Tetragonal HfZrCu6B from first principles

HfZrCu6B was modelled from HfZrIr6B (P4mm; itself made from Hf2Ir6B by substitution) by replacing Ir by Cu.

Method
The geometry is from PBE (VASP, 520 eV cutoff) under symmetry constraints. Values from the machine-learned potential SevenNet-0 follow a separate relaxation.

Computing times, on virtual CPUs of a shared server
Method | k-points | One run
PBE (VASP) | 8×8×4 | 3.8 min on 2 CPUs
SevenNet-0 | n/a | under 1 s on 1 CPU
One run is the wall time to compute the 9-atom cell from scratch, at fixed geometry with those k-points, plus any analysis of its bands, orbitals and charges, which differs between methods.

A machine-learned potential finds that this structure, once disturbed, distorts and gains at least 8 meV per atom. The density of states is a broadened average over interpolated bands, and can be 20% or more from the value at the Fermi level itself.

Structure
data_HfZrCu6B
_symmetry_space_group_name_H-M 'P4mm'
_symmetry_Int_Tables_number 99
_cell_length_a 3.736
_cell_length_b 3.736
_cell_length_c 8.826
_cell_angle_alpha 90
_cell_angle_beta 90
_cell_angle_gamma 90
loop_
_atom_site_label
_atom_site_fract_x
_atom_site_fract_y
_atom_site_fract_z
B1 0.5 0.5 0.9077
Zr1 0 0 0.8003
Hf1 0 0 0.2753
Cu1 0 0.5 0.0422
Cu2 0 0.5 0.4985
Cu3 0.5 0.5 0.6775
Cu4 0.5 0.5 0.258

Properties
Property | PBE | SevenNet-0
Formation energy (eV/atom) | −0.007 | −0.070
Volume per atom (Å³) | 13.69 | 13.46
Bulk modulus (GPa) | n/a | 137
Density of states at E_F (states/eV per atom) | 0.79 | n/a

It has no band gap in PBE.

Stability
At 0 K, SevenNet-0 finds no imaginary vibration in a supercell of 36 atoms.